Relaxed structures: PbSn4Se5

The amount of Cu in PbSn4Se5 was varied, by putting it in place of one Sn atom (site 2 of 2) in cells of 20 and 10 atoms. In each cell the atoms and the lattice relaxed.

Cu substituting for Sn (site 2 of 2) in PbSn4Se5 (I4/mmm), 12.5% Cu, relaxed in PBE (VASP):
20
Lattice="4.2473 4.2745 0.0406 4.2508 -4.278 -0.0531 -2.1017 -2.3014 -15.2438" pbc="T T T"
Se 4.265 -4.372 -15.188
Se 0.024 -4.376 -15.078
Sn 4.265 -4.405 -12.241
Se 2.14 -2.238 -12.054
Se 6.39 -2.243 -12.08
Sn 4.265 -0.161 -12.132
Sn 2.12 -2.302 -9.107
Se 0.02 -0.091 -9.069
Sn 2.176 1.955 -9.013
Se 4.25 -0.118 -8.914
Cu 4.243 -1.169 -6.668
Sn 4.26 -4.289 -6.167
Se 2.125 -2.044 -6.065
Se 6.37 -2.049 -6.103
Sn 2.144 -2.088 -3.22
Sn 6.374 -2.103 -3.208
Se 4.247 -4.174 -3.11
Se 4.248 0.125 -3.089
Pb 4.251 -4.219 -0.061
Pb 4.248 0.07 -0.136

Cu substituting for Sn (site 2 of 2) in PbSn4Se5 (I4/mmm), 12.5% Cu, relaxed in LDA (CP2K):
20
Lattice="4.1293 4.1476 0.0319 4.1328 -4.1511 -0.0388 -2.0526 -2.1974 -14.7634" pbc="T T T"
Pb 2.079 -6.297 -14.8
Se 0.012 -4.214 -14.65
Se 4.137 -4.211 -14.727
Sn 4.141 -4.239 -11.847
Se 2.071 -2.143 -11.705
Se 6.207 -2.147 -11.707
Sn 4.14 -0.11 -11.746
Se 4.142 -4.216 -8.833
Sn 2.049 -2.205 -8.808
Sn 2.114 1.933 -8.734
Se 4.131 -0.08 -8.634
Cu 4.13 -1.043 -6.393
Sn 4.138 -4.147 -5.947
Se 2.055 -1.989 -5.874
Se 6.207 -1.993 -5.893
Sn 2.069 -2.031 -3.081
Sn 6.199 -2.039 -3.073
Se 4.126 -4.067 -2.983
Se 4.127 0.088 -3.019
Pb 4.127 0.059 -0.14

Cu substituting for Sn (site 2 of 2) in PbSn4Se5 (I4/mmm), 25% Cu, relaxed in PBE (VASP):
10
Lattice="0 -4.4635 0.0201 -4.2429 0 0 2.1215 -2.1624 -14.4393" pbc="T T T"
Se -0.024 -4.323 -14.349
Sn -0.024 -4.514 -11.463
Se -2.145 -2.004 -11.523
Sn -2.145 -2.448 -8.412
Se -0.024 -4.286 -8.202
Cu -0.024 -4.988 -5.768
Se -2.145 -1.641 -5.765
Se -0.024 -4.228 -3.326
Sn -2.145 -2.397 -3.108
Pb -0.024 -4.477 -0.077

Cu substituting for Sn (site 2 of 2) in PbSn4Se5 (I4/mmm), 25% Cu, relaxed in LDA (CP2K):
10
Lattice="0 -4.2376 0.004 -4.1363 0 0 2.0682 -2.1035 -14.0732" pbc="T T T"
Se -0.023 -4.139 -14.025
Sn -0.023 -4.239 -11.169
Se -2.091 -1.991 -11.207
Sn -2.091 -2.305 -8.238
Se -0.023 -4.149 -8.082
Cu -0.023 -4.746 -5.636
Se -2.091 -1.624 -5.614
Se -0.023 -4.103 -3.198
Sn -2.091 -2.271 -2.986
Pb -0.023 -4.206 -0.098
